Relaxed structures: Ti3GaAl2

The outermost plane of Al on both faces of a (001) film of Ti3GaAl2 was replaced by Si, In or Sn. The film has 12 atoms in its cell. They relaxed, at the in-plane lattice that an earlier step gave it.

A (001) film of Ti3GaAl2, about 14 Å thick ({101} on the underlying tetragonal axes), relaxed in PBE (GPAW):
12
Lattice="4.92 0 0 0 2.8235 0 0 0 24.5758" pbc="T T F"
Al 3.227 0 6.363
Ti 0.755 1.412 6.592
Ga 4.853 0 8.818
Ti 2.407 1.412 8.813
Al 1.564 0 11.145
Ti 4.027 1.412 11.112
Al 3.134 0 13.43
Ti 0.672 1.412 13.464
Ga 4.765 0 15.758
Ti 2.291 1.412 15.763
Ti 3.943 1.412 17.983
Al 1.472 0 18.212

A (001) film of Ti3GaAl2, about 14 Å thick ({101} on the underlying tetragonal axes), with Sn for the outermost Al, relaxed in PBE (GPAW):
12
Lattice="4.92 0 0 0 2.8235 0 0 0 24.816" pbc="T T F"
Sn 2.855 0 6.101
Ti 0.406 1.412 6.731
Ti 2.424 1.412 8.872
Ga 4.87 0 9.024
Al 1.55 0 11.231
Ti 3.989 1.412 11.268
Ti 0.709 1.412 13.548
Al 3.148 0 13.585
Ga 4.748 0 15.792
Ti 2.274 1.412 15.944
Ti 4.292 1.412 18.085
Sn 1.843 0 18.715
